Relaxed structures: NiAg2Cu4

Hydrostatic pressure was applied to NiAg2Cu4. The atoms and the lattice relaxed at each pressure.

NiAg2Cu4 (R3m), at 5 GPa, spin-polarized, relaxed in r2SCAN:
{"group": "R3m", "cell": {"a": 2.639, "c": 44.198}, "sites": [["Ag", "3a", 0, 0, 0.004], ["Ag", "3a", 0, 0, 0.2807], ["Cu", "3a", 0, 0, 0.1433], ["Cu", "3a", 0, 0, 0.4322], ["Cu", "3a", 0, 0, 0.7212], ["Cu", "3a", 0, 0, 0.8543], ["Ni", "3a", 0, 0, 0.5643]]}

NiAg2Cu4 (R3m), at 5 GPa, spin-polarized, relaxed in PBEsol:
{"group": "R3m", "cell": {"a": 2.624, "c": 43.929}, "sites": [["Ag", "3a", 0, 0, 0.7191], ["Ag", "3a", 0, 0, 0.9964], ["Cu", "3a", 0, 0, 0.1454], ["Cu", "3a", 0, 0, 0.2792], ["Cu", "3a", 0, 0, 0.568], ["Cu", "3a", 0, 0, 0.8567], ["Ni", "3a", 0, 0, 0.4352]]}

NiAg2Cu4 (R3m), at 10 GPa, spin-polarized, relaxed in r2SCAN:
{"group": "R3m", "cell": {"a": 2.616, "c": 43.768}, "sites": [["Ag", "3a", 0, 0, 0.0039], ["Ag", "3a", 0, 0, 0.2809], ["Cu", "3a", 0, 0, 0.1432], ["Cu", "3a", 0, 0, 0.4321], ["Cu", "3a", 0, 0, 0.7211], ["Cu", "3a", 0, 0, 0.8544], ["Ni", "3a", 0, 0, 0.5645]]}

NiAg2Cu4 (R3m), at 10 GPa, spin-polarized, relaxed in PBEsol:
{"group": "R3m", "cell": {"a": 2.602, "c": 43.529}, "sites": [["Ag", "3a", 0, 0, 0.0036], ["Ag", "3a", 0, 0, 0.281], ["Cu", "3a", 0, 0, 0.1433], ["Cu", "3a", 0, 0, 0.4319], ["Cu", "3a", 0, 0, 0.7207], ["Cu", "3a", 0, 0, 0.8546], ["Ni", "3a", 0, 0, 0.5648]]}

NiAg2Cu4 (R3m), at 15 GPa, spin-polarized, relaxed in r2SCAN:
{"group": "R3m", "cell": {"a": 2.595, "c": 43.397}, "sites": [["Ag", "3a", 0, 0, 0.0038], ["Ag", "3a", 0, 0, 0.281], ["Cu", "3a", 0, 0, 0.1432], ["Cu", "3a", 0, 0, 0.432], ["Cu", "3a", 0, 0, 0.721], ["Cu", "3a", 0, 0, 0.8544], ["Ni", "3a", 0, 0, 0.5646]]}

NiAg2Cu4 (R3m), at 15 GPa, spin-polarized, relaxed in PBEsol:
{"group": "R3m", "cell": {"a": 2.583, "c": 43.176}, "sites": [["Ag", "3a", 0, 0, 0.0036], ["Ag", "3a", 0, 0, 0.2811], ["Cu", "3a", 0, 0, 0.1432], ["Cu", "3a", 0, 0, 0.4319], ["Cu", "3a", 0, 0, 0.7207], ["Cu", "3a", 0, 0, 0.8546], ["Ni", "3a", 0, 0, 0.5649]]}
